Relaxed structures: SmCoSi

Superlattices of SmCoSi and SmCoGe were built with (100) interfaces. Each has n planes of Si and then n of Ge, and n was varied. Each stands free: its atoms and lattice relaxed, so the two kinds of layer share one in-plane lattice. The two pure crystals are given unstrained, in the same structure.

SmCoSi (P4/nmm), spin-polarized, relaxed in PBEsol (VASP):
{"group": "P4/nmm", "origin": 2, "cell": {"a": 3.875, "c": 7.068}, "sites": [["Co", "2a", 0.25, 0.75, 0], ["Si", "2c", 0.25, 0.25, 0.1682], ["Sm", "2c", 0.25, 0.25, 0.6643]]}

SmCoGe (P4/nmm), spin-polarized, relaxed in N12 (VASP):
{"group": "P4/nmm", "origin": 2, "cell": {"a": 3.996, "c": 7.067}, "sites": [["Co", "2a", 0.25, 0.75, 0], ["Ge", "2c", 0.25, 0.25, 0.1769], ["Sm", "2c", 0.25, 0.25, 0.6692]]}
